Trigonal Ru2IrCo from first principles

The starting structure is that of Ru (P6_3/mmc), with 1/4 of the Ru replaced by Ir and 1/4 of the Ru replaced by Co in one ordered arrangement.

The DFT code relaxed the cell in PBE, with the DFT code's soft PAW datasets, plane waves to 420 eV, Gaussian smearing of 0.1 eV. That geometry also served for r2SCAN. A copy was also relaxed with the machine-learned potential MACE-MPA-0.

Computing times, on virtual CPUs of a shared Intel Xeon (Granite Rapids) server
Method | k-points | One run
PBE | 15×15×2 | 2.2 min on 8 CPUs
r2SCAN | 15×15×2 | 2.9 min on 4 CPUs
MACE-MPA-0 | n/a | under 1 s on 1 CPU
One run is the wall time to compute the 12-atom cell from scratch, at fixed geometry with those k-points, plus any analysis of its bands, orbitals and charges, which differs between methods.

Bulk Ru2IrCo was computed with parallel spins. At its relaxed geometry under PBE, the lower of two antiparallel starts ends within 15 meV per magnetic atom, so the true order is left open.

Property | Method and value
Formation energy (eV/atom) | PBE gives 0.034, MACE-MPA-0 gives 0.039
Spin moment per atom (μB) | PBE gives 0.41, r2SCAN gives 0.51
Volume per atom (Å³) | PBE gives 13.38, MACE-MPA-0 gives 13.41
Bulk modulus (GPa) | MACE-MPA-0 gives 310

It has no band gap in PBE, and the states at the Fermi level are mainly Ru d, Co d and Ir d.

At 0 K, MACE-MPA-0 finds no imaginary vibration at the zone centre. In PBE it is unstable against its elements.

The crystal is trigonal, P3m1 (No. 156), with a = 2.705 Å, c = 25.345 Å. Its sites are Co 1a (0, 0, 0.7129), 1a (0, 0, 0.8773), 1b (1/3, 2/3, 0.9524); Ru 1a (0, 0, 0.0337), 1b (1/3, 2/3, 0.1175), 1a (0, 0, 0.2017), 1a (0, 0, 0.3757), 1a (0, 0, 0.5496), 1b (1/3, 2/3, 0.6328); Ir 1b (1/3, 2/3, 0.2892), 1b (1/3, 2/3, 0.4623), 1b (1/3, 2/3, 0.7947).